Relaxed structures: BeZn3S4

In BeZn3S4, a fraction x of the Zn atoms was replaced by Mg. Every composition used one cell of 8 atoms with 3 of these sites, and the atoms and the lattice relaxed.

BeZn3S4 (P-43m), relaxed in BEEF-vdW (VASP):
{"group": "P-43m", "cell": {"a": 5.323}, "sites": [["Be", "1a", 0, 0, 0], ["S", "4e", 0.2339, 0.2339, 0.2339], ["Zn", "3c", 0, 0.5, 0.5]]}

BeZn3S4 (P-43m), relaxed in r2SCAN+D4 (our DFT code):
{"group": "P-43m", "cell": {"a": 5.24}, "sites": [["Be", "1a", 0, 0, 0], ["S", "4e", 0.2355, 0.2355, 0.2355], ["Zn", "3c", 0, 0.5, 0.5]]}

BeMgZn2S4 (P-42m), relaxed in PBEsol (VASP):
{"group": "P-42m", "cell": {"a": 5.34, "c": 5.222}, "sites": [["Be", "1a", 0, 0, 0], ["Mg", "1d", 0.5, 0.5, 0], ["S", "4n", 0.2286, 0.2286, 0.7592], ["Zn", "2f", 0, 0.5, 0.5]]}

BeMgZn2S4 (P-42m), relaxed in LDA (our DFT code):
{"group": "P-42m", "cell": {"a": 5.285, "c": 5.162}, "sites": [["Be", "1a", 0, 0, 0], ["Mg", "1d", 0.5, 0.5, 0], ["S", "4n", 0.2287, 0.2287, 0.2414], ["Zn", "2f", 0, 0.5, 0.5]]}

BeMgZn2S4 (P-42m), relaxed in BEEF-vdW (VASP):
{"group": "P-42m", "cell": {"a": 5.411, "c": 5.318}, "sites": [["Be", "1a", 0, 0, 0], ["Mg", "1d", 0.5, 0.5, 0], ["S", "4n", 0.2294, 0.2294, 0.2375], ["Zn", "2f", 0, 0.5, 0.5]]}

BeMgZn2S4 (P-42m), relaxed in r2SCAN+D4 (our DFT code):
{"group": "P-42m", "cell": {"a": 5.343, "c": 5.239}, "sites": [["Be", "1a", 0, 0, 0], ["Mg", "1d", 0.5, 0.5, 0], ["S", "4n", 0.2297, 0.2297, 0.7595], ["Zn", "2f", 0, 0.5, 0.5]]}

BeMg2ZnS4 (P-42m), relaxed in PBEsol (VASP):
{"group": "P-42m", "cell": {"a": 5.327, "c": 5.463}, "sites": [["Be", "1a", 0, 0, 0], ["Mg", "2f", 0, 0.5, 0.5], ["S", "4n", 0.2344, 0.2344, 0.7779], ["Zn", "1d", 0.5, 0.5, 0]]}

BeMg2ZnS4 (P-42m), relaxed in LDA (our DFT code):
{"group": "P-42m", "cell": {"a": 5.269, "c": 5.417}, "sites": [["Be", "1a", 0, 0, 0], ["Mg", "2f", 0, 0.5, 0.5], ["S", "4n", 0.2347, 0.2347, 0.7783], ["Zn", "1d", 0.5, 0.5, 0]]}

BeMg3S4 (P-43m), relaxed in BEEF-vdW (VASP):
{"group": "P-43m", "cell": {"a": 5.495}, "sites": [["Be", "1a", 0, 0, 0], ["Mg", "3c", 0, 0.5, 0.5], ["S", "4e", 0.229, 0.229, 0.229]]}

BeMg3S4 (P-43m), relaxed in r2SCAN+D4 (our DFT code):
{"group": "P-43m", "cell": {"a": 5.447}, "sites": [["Be", "1a", 0, 0, 0], ["Mg", "3c", 0, 0.5, 0.5], ["S", "4e", 0.2292, 0.2292, 0.2292]]}
